Relaxed structures: Zr3Au2In

In Zr3Au2In, one Zr atom in 12 (next to 4 Au, 4 In and 4 Zr) was replaced by Ti, Hf or W. All runs used one cell of 24 atoms, in which the atoms and the lattice relaxed.

Zr3Au2In (P4/mmm), relaxed in HSE06:
{"group": "P4/mmm", "cell": {"a": 3.139, "c": 12.381}, "sites": [["Au", "2h", 0.5, 0.5, 0.1619], ["In", "1d", 0.5, 0.5, 0.5], ["Zr", "1a", 0, 0, 0], ["Zr", "2g", 0, 0, 0.3203]]}

Zr3Au2In (P4/mmm), relaxed in HSE03:
{"group": "P4/mmm", "cell": {"a": 3.142, "c": 12.379}, "sites": [["Au", "2h", 0.5, 0.5, 0.1617], ["In", "1d", 0.5, 0.5, 0.5], ["Zr", "1a", 0, 0, 0], ["Zr", "2g", 0, 0, 0.3204]]}

Ti substituting for Zr (next to 4 Au, 4 In and 4 Zr) in Zr3Au2In (P4/mmm), 1 in 12, relaxed in r2SCAN:
{"group": "I4mm", "cell": {"a": 6.246, "c": 24.756}, "sites": [["Au", "8c", 0.2438, 0.2438, 0.0824], ["Au", "8c", 0.2494, 0.2494, 0.4193], ["In", "8c", 0.2472, 0.2472, 0.2487], ["Ti", "2a", 0, 0, 0.1603], ["Zr", "2a", 0, 0, 0.3399], ["Zr", "2a", 0, 0, 0.502], ["Zr", "2a", 0, 0, 0.6595], ["Zr", "2a", 0, 0, 0.8388], ["Zr", "2a", 0, 0, 0.9997], ["Zr", "4b", 0, 0.5, 0.0003], ["Zr", "4b", 0, 0.5, 0.1601], ["Zr", "4b", 0, 0.5, 0.3388]]}

Ti substituting for Zr (next to 4 Au, 4 In and 4 Zr) in Zr3Au2In (P4/mmm), 1 in 12, relaxed in PBEsol:
{"group": "I4mm", "cell": {"a": 6.184, "c": 24.513}, "sites": [["Au", "8c", 0.2439, 0.2439, 0.0825], ["Au", "8c", 0.2492, 0.2492, 0.4192], ["In", "8c", 0.2473, 0.2473, 0.2487], ["Ti", "2a", 0, 0, 0.1603], ["Zr", "2a", 0, 0, 0.3397], ["Zr", "2a", 0, 0, 0.502], ["Zr", "2a", 0, 0, 0.6595], ["Zr", "2a", 0, 0, 0.8388], ["Zr", "2a", 0, 0, 0.9995], ["Zr", "4b", 0, 0.5, 0.0004], ["Zr", "4b", 0, 0.5, 0.1602], ["Zr", "4b", 0, 0.5, 0.3388]]}

Ti substituting for Zr (next to 4 Au, 4 In and 4 Zr) in Zr3Au2In (P4/mmm), 1 in 12, relaxed in HSE06:
{"group": "I4mm", "cell": {"a": 6.242, "c": 24.765}, "sites": [["Au", "8c", 0.2444, 0.2444, 0.0824], ["Au", "8c", 0.2497, 0.2497, 0.4191], ["In", "8c", 0.2473, 0.2473, 0.2487], ["Ti", "2a", 0, 0, 0.1605], ["Zr", "2a", 0, 0, 0.3402], ["Zr", "2a", 0, 0, 0.5017], ["Zr", "2a", 0, 0, 0.6596], ["Zr", "2a", 0, 0, 0.8391], ["Zr", "2a", 0, 0, 0.9999], ["Zr", "4b", 0, 0.5, 0.0002], ["Zr", "4b", 0, 0.5, 0.1599], ["Zr", "4b", 0, 0.5, 0.3389]]}

Ti substituting for Zr (next to 4 Au, 4 In and 4 Zr) in Zr3Au2In (P4/mmm), 1 in 12, relaxed in HSE03:
{"group": "I4mm", "cell": {"a": 6.249, "c": 24.755}, "sites": [["Au", "8c", 0.2443, 0.2443, 0.0823], ["Au", "8c", 0.2496, 0.2496, 0.4192], ["In", "8c", 0.2473, 0.2473, 0.2487], ["Ti", "2a", 0, 0, 0.1604], ["Zr", "2a", 0, 0, 0.3401], ["Zr", "2a", 0, 0, 0.5018], ["Zr", "2a", 0, 0, 0.6597], ["Zr", "2a", 0, 0, 0.839], ["Zr", "2a", 0, 0, 0.9998], ["Zr", "4b", 0, 0.5, 0.0002], ["Zr", "4b", 0, 0.5, 0.16], ["Zr", "4b", 0, 0.5, 0.3389]]}

Hf substituting for Zr (next to 4 Au, 4 In and 4 Zr) in Zr3Au2In (P4/mmm), 1 in 12, relaxed in r2SCAN:
{"group": "I4mm", "cell": {"a": 6.27, "c": 24.794}, "sites": [["Au", "8c", 0.2486, 0.2486, 0.0813], ["Au", "8c", 0.25, 0.25, 0.9192], ["Hf", "2a", 0, 0, 0.159], ["In", "8c", 0.2489, 0.2489, 0.2497], ["Zr", "2a", 0, 0, 0.3402], ["Zr", "2a", 0, 0, 0.5006], ["Zr", "2a", 0, 0, 0.66], ["Zr", "2a", 0, 0, 0.8396], ["Zr", "2a", 0, 0, 0.9998], ["Zr", "4b", 0, 0.5, 0.1605], ["Zr", "4b", 0, 0.5, 0.3394], ["Zr", "4b", 0, 0.5, 0.4999]]}

Hf substituting for Zr (next to 4 Au, 4 In and 4 Zr) in Zr3Au2In (P4/mmm), 1 in 12, relaxed in PBEsol:
{"group": "I4mm", "cell": {"a": 6.208, "c": 24.549}, "sites": [["Au", "8c", 0.249, 0.249, 0.0813], ["Au", "8c", 0.25, 0.25, 0.9191], ["Hf", "2a", 0, 0, 0.1592], ["In", "8c", 0.249, 0.249, 0.2498], ["Zr", "2a", 0, 0, 0.34], ["Zr", "2a", 0, 0, 0.5004], ["Zr", "2a", 0, 0, 0.6602], ["Zr", "2a", 0, 0, 0.8395], ["Zr", "2a", 0, 0, 0.9999], ["Zr", "4b", 0, 0.5, 0.1606], ["Zr", "4b", 0, 0.5, 0.3394], ["Zr", "4b", 0, 0.5, 0.4999]]}

Hf substituting for Zr (next to 4 Au, 4 In and 4 Zr) in Zr3Au2In (P4/mmm), 1 in 12, relaxed in HSE06:
{"group": "I4mm", "cell": {"a": 6.272, "c": 24.776}, "sites": [["Au", "8c", 0.2489, 0.2489, 0.0813], ["Au", "8c", 0.2499, 0.2499, 0.4191], ["Hf", "2a", 0, 0, 0.1588], ["In", "8c", 0.2491, 0.2491, 0.2499], ["Zr", "2a", 0, 0, 0.3403], ["Zr", "2a", 0, 0, 0.5005], ["Zr", "2a", 0, 0, 0.6599], ["Zr", "2a", 0, 0, 0.8398], ["Zr", "2a", 0, 0, 0.9998], ["Zr", "4b", 0, 0.5, 0.1605], ["Zr", "4b", 0, 0.5, 0.3395], ["Zr", "4b", 0, 0.5, 0.4998]]}

Hf substituting for Zr (next to 4 Au, 4 In and 4 Zr) in Zr3Au2In (P4/mmm), 1 in 12, relaxed in HSE03:
{"group": "I4mm", "cell": {"a": 6.278, "c": 24.771}, "sites": [["Au", "8c", 0.2489, 0.2489, 0.0812], ["Au", "8c", 0.25, 0.25, 0.4191], ["Hf", "2a", 0, 0, 0.1589], ["In", "8c", 0.2491, 0.2491, 0.2499], ["Zr", "2a", 0, 0, 0.3402], ["Zr", "2a", 0, 0, 0.5005], ["Zr", "2a", 0, 0, 0.66], ["Zr", "2a", 0, 0, 0.8398], ["Zr", "2a", 0, 0, 0.9998], ["Zr", "4b", 0, 0.5, 0.1606], ["Zr", "4b", 0, 0.5, 0.3395], ["Zr", "4b", 0, 0.5, 0.4998]]}

W substituting for Zr (next to 4 Au, 4 In and 4 Zr) in Zr3Au2In (P4/mmm), 1 in 12, relaxed in r2SCAN:
{"group": "I4mm", "cell": {"a": 6.19, "c": 24.992}, "sites": [["Au", "8c", 0.2415, 0.2415, 0.0824], ["Au", "8c", 0.2486, 0.2486, 0.4193], ["In", "8c", 0.247, 0.247, 0.2484], ["W", "2a", 0, 0, 0.1633], ["Zr", "2a", 0, 0, 0.3385], ["Zr", "2a", 0, 0, 0.5019], ["Zr", "2a", 0, 0, 0.659], ["Zr", "2a", 0, 0, 0.8375], ["Zr", "2a", 0, 0, 0.9983], ["Zr", "4b", 0, 0.5, 0.0009], ["Zr", "4b", 0, 0.5, 0.1603], ["Zr", "4b", 0, 0.5, 0.3395]]}

W substituting for Zr (next to 4 Au, 4 In and 4 Zr) in Zr3Au2In (P4/mmm), 1 in 12, relaxed in PBEsol:
{"group": "I4mm", "cell": {"a": 6.124, "c": 24.799}, "sites": [["Au", "8c", 0.2421, 0.2421, 0.0826], ["Au", "8c", 0.249, 0.249, 0.4191], ["In", "8c", 0.247, 0.247, 0.2484], ["W", "2a", 0, 0, 0.163], ["Zr", "2a", 0, 0, 0.3391], ["Zr", "2a", 0, 0, 0.5018], ["Zr", "2a", 0, 0, 0.6592], ["Zr", "2a", 0, 0, 0.8374], ["Zr", "2a", 0, 0, 0.9984], ["Zr", "4b", 0, 0.5, 0.0008], ["Zr", "4b", 0, 0.5, 0.1603], ["Zr", "4b", 0, 0.5, 0.3394]]}

W substituting for Zr (next to 4 Au, 4 In and 4 Zr) in Zr3Au2In (P4/mmm), 1 in 12, relaxed in HSE06:
{"group": "I4mm", "cell": {"a": 6.195, "c": 24.913}, "sites": [["Au", "8c", 0.2417, 0.2417, 0.0823], ["Au", "8c", 0.2486, 0.2486, 0.4193], ["In", "8c", 0.247, 0.247, 0.2484], ["W", "2a", 0, 0, 0.1634], ["Zr", "2a", 0, 0, 0.3378], ["Zr", "2a", 0, 0, 0.5016], ["Zr", "2a", 0, 0, 0.6592], ["Zr", "2a", 0, 0, 0.8372], ["Zr", "2a", 0, 0, 0.9984], ["Zr", "4b", 0, 0.5, 0.0011], ["Zr", "4b", 0, 0.5, 0.1602], ["Zr", "4b", 0, 0.5, 0.3398]]}

W substituting for Zr (next to 4 Au, 4 In and 4 Zr) in Zr3Au2In (P4/mmm), 1 in 12, relaxed in HSE03:
{"group": "I4mm", "cell": {"a": 6.198, "c": 24.934}, "sites": [["Au", "8c", 0.2416, 0.2416, 0.0823], ["Au", "8c", 0.2486, 0.2486, 0.4193], ["In", "8c", 0.247, 0.247, 0.2484], ["W", "2a", 0, 0, 0.1633], ["Zr", "2a", 0, 0, 0.3381], ["Zr", "2a", 0, 0, 0.5017], ["Zr", "2a", 0, 0, 0.6592], ["Zr", "2a", 0, 0, 0.8374], ["Zr", "2a", 0, 0, 0.9984], ["Zr", "4b", 0, 0.5, 0.001], ["Zr", "4b", 0, 0.5, 0.1602], ["Zr", "4b", 0, 0.5, 0.3397]]}
